Relaxed structures: SnPt3S3Se5

One point defect at a time was put into SnPt3S3Se5: S vacancy (next to 1 Pt and 2 Sn); Pt vacancy (next to 1 S and 5 Se); Sn-on-Pt antisite (next to 3 S and 3 Se). The perfect cell has 24 atoms. Its lattice was held, and the atoms relaxed.

SnPt3S3Se5 (Pm), relaxed in rVV10:
{"group": "Pm", "cell": {"a": 6.534, "b": 3.777, "c": 10.763, "beta": 90.14}, "sites": [["Pt", "1a", 0.9888, 0, 0.0055], ["Pt", "1b", 0.4964, 0.5, 0.0051], ["Pt", "1b", 0.5025, 0.5, 0.4967], ["S", "1a", 0.3591, 0, 0.6182], ["S", "1b", 0.1939, 0.5, 0.3664], ["S", "1b", 0.8249, 0.5, 0.1161], ["Se", "1a", 0.3277, 0, 0.1297], ["Se", "1a", 0.6549, 0, 0.3645], ["Se", "1a", 0.6568, 0, 0.8782], ["Se", "1b", 0.1606, 0.5, 0.8846], ["Se", "1b", 0.8188, 0.5, 0.6386], ["Sn", "1a", 0.0155, 0, 0.4965]]}

A neutral S vacancy (next to 1 Pt and 2 Sn) in SnPt3S3Se5 (Pm), 24-atom cell, relaxed in r2SCAN+D3(BJ):
23
Lattice="-6.3636 3.6804 -0.0032 6.3636 3.6804 0.0032 -0.0033 -3.6804 -11.1132" pbc="T T T"
Pt 0.001 0.001 -10.987
Pt 3.147 1.84 -10.951
Pt 0.001 3.679 -10.987
Pt -3.232 1.84 -10.939
S 1.016 -1.84 -9.786
S 1.025 1.84 -9.805
Se -2.123 0.016 -9.64
Se 4.241 -0.016 -9.636
Se 2.207 0.006 -7.13
S 5.257 1.84 -7.067
Se 2.207 3.674 -7.13
Pt -3.095 1.84 -5.91
Pt 3.264 1.84 -5.77
Sn 0.1 -0.171 -5.476
Sn 0.1 3.851 -5.476
S -2.212 0.123 -4.607
S -2.212 3.557 -4.607
Se 1.285 1.84 -4.228
Se 0.879 5.521 -3.718
Se -1.091 1.84 -1.155
Se -4.223 3.683 -1.198
Se 2.141 3.677 -1.195
Se -1.128 5.521 -1.144

A neutral S vacancy (next to 1 Pt and 2 Sn) in SnPt3S3Se5 (Pm), 24-atom cell, relaxed in rVV10:
23
Lattice="-6.5343 3.7769 -0.0085 6.5343 3.7769 0.0085 -0.0129 -3.7769 -10.7628" pbc="T T T"
Pt 0.013 0.001 -10.662
Pt 0.013 3.776 -10.662
Pt -3.314 1.888 -10.619
Pt 3.243 1.888 -10.628
S 1.067 1.888 -9.471
S 1.046 -1.888 -9.442
Se -2.176 0.025 -9.303
Se 4.358 -0.025 -9.294
Se 2.279 -0.015 -6.941
S 5.334 1.888 -6.895
Se 2.279 3.792 -6.941
Pt -3.198 1.888 -5.665
Pt 3.323 1.888 -5.553
Sn 0.044 -0.149 -5.31
Sn 0.044 3.926 -5.31
S -2.3 0.115 -4.358
S -2.3 3.662 -4.358
Se 1.28 1.888 -3.998
Se 0.925 5.665 -3.571
Se -1.097 1.888 -1.194
Se -4.315 3.782 -1.247
Se 2.22 3.772 -1.239
Se -1.139 5.665 -1.189

A neutral Pt vacancy (next to 1 S and 5 Se) in SnPt3S3Se5 (Pm), 24-atom cell, relaxed in r2SCAN+D3(BJ):
23
Lattice="-6.3636 3.6804 -0.0032 6.3636 3.6804 0.0032 -0.0033 -3.6804 -11.1132" pbc="T T T"
Se -2.349 0.274 -10.151
Se 4.014 -0.274 -10.148
S 1.046 1.84 -9.919
S 0.477 -1.84 -9.62
S -1.116 1.84 -6.992
Se 2.235 -0.002 -6.939
S 5.112 1.84 -6.916
Se 2.235 3.682 -6.939
Sn -0.051 -0.005 -5.556
Pt -3.137 1.84 -5.586
Sn -0.051 3.685 -5.556
Pt 3.192 1.84 -5.514
S -2.24 0.007 -4.273
S -2.24 3.673 -4.273
Se -5.109 1.84 -4.033
Se 1.154 1.84 -4.007
Se -0.61 5.521 -1.592
Se -1.045 1.84 -1.302
Se 2.375 3.379 -0.933
Se -3.988 3.982 -0.937
Pt -6.334 3.684 -0.003
Pt 0.029 3.677 0
Pt 3.162 5.521 0.002

A neutral Pt vacancy (next to 1 S and 5 Se) in SnPt3S3Se5 (Pm), 24-atom cell, relaxed in rVV10:
23
Lattice="-6.5343 3.7769 -0.0085 6.5343 3.7769 0.0085 -0.0129 -3.7769 -10.7628" pbc="T T T"
Pt -6.49 0.004 -10.734
Pt 0.044 -0.004 -10.725
Pt 3.257 1.888 -10.724
Se 4.155 -0.265 -9.72
Se -2.379 0.265 -9.728
S 1.094 1.888 -9.523
S 0.591 -1.888 -9.237
S -1.175 1.888 -6.885
Se 2.276 -0.01 -6.805
S 5.209 1.888 -6.813
Se 2.276 3.787 -6.805
Sn -0.087 -0.007 -5.415
Pt -3.247 1.888 -5.438
Pt 3.254 1.888 -5.367
Sn -0.087 3.784 -5.415
S -2.332 0.005 -4.117
S -2.332 3.772 -4.117
Se -5.283 1.888 -3.828
Se 1.163 1.888 -3.82
Se -0.672 5.665 -1.549
Se -1.05 1.888 -1.281
Se 2.445 3.492 -0.96
Se -4.09 4.062 -0.969

A neutral Sn-on-Pt antisite (next to 3 S and 3 Se) in SnPt3S3Se5 (Pm), 24-atom cell, relaxed in r2SCAN+D3(BJ):
24
Lattice="-6.3636 3.6804 -0.0032 6.3636 3.6804 0.0032 -0.0033 -3.6804 -11.1132" pbc="T T T"
Pt -6.314 0 -11.068
Pt 0.049 0 -11.065
Pt 3.187 1.84 -11.069
Pt -3.176 1.84 -11.044
S 1.084 -1.84 -9.87
S 1.089 1.84 -9.899
Se -2.093 -0.009 -9.741
Se 4.27 0.009 -9.738
Se 2.148 0.102 -7.09
S -1.097 1.84 -7.05
Se 2.148 3.579 -7.09
S 5.159 1.84 -6.968
Sn -0.067 -0.006 -5.595
Sn -3.191 1.84 -5.565
Pt 3.176 1.84 -5.599
Sn -0.067 3.687 -5.595
S -2.21 -0.111 -4.22
S -2.21 3.791 -4.22
Se 1.156 1.84 -4.102
Se -5.341 1.84 -3.961
Se -4.195 3.691 -1.29
Se 2.169 3.67 -1.287
Se -1.036 1.84 -1.244
Se -1.048 5.521 -1.219

A neutral Sn-on-Pt antisite (next to 3 S and 3 Se) in SnPt3S3Se5 (Pm), 24-atom cell, relaxed in rVV10:
24
Lattice="-6.5343 3.7769 -0.0085 6.5343 3.7769 0.0085 -0.0129 -3.7769 -10.7628" pbc="T T T"
Pt -6.494 0.001 -10.722
Pt 0.041 -0.001 -10.713
Pt -3.276 1.888 -10.696
Pt 3.26 1.888 -10.723
S 1.105 -1.888 -9.506
S 1.111 1.888 -9.546
Se -2.165 -0.01 -9.38
Se 4.369 0.01 -9.371
Se 2.205 0.109 -6.936
S -1.127 1.888 -6.899
Se 2.205 3.668 -6.936
S 5.288 1.888 -6.81
Sn -0.076 -0.007 -5.419
Sn -3.275 1.888 -5.392
Pt 3.261 1.888 -5.417
Sn -0.076 3.784 -5.419
S 4.263 3.659 -4.012
S -2.272 3.895 -4.021
Se 1.188 1.888 -3.896
Se -5.485 1.888 -3.756
Se -1.065 1.888 -1.261
Se -4.309 3.789 -1.314
Se 2.225 3.764 -1.305
Se -1.08 5.665 -1.228
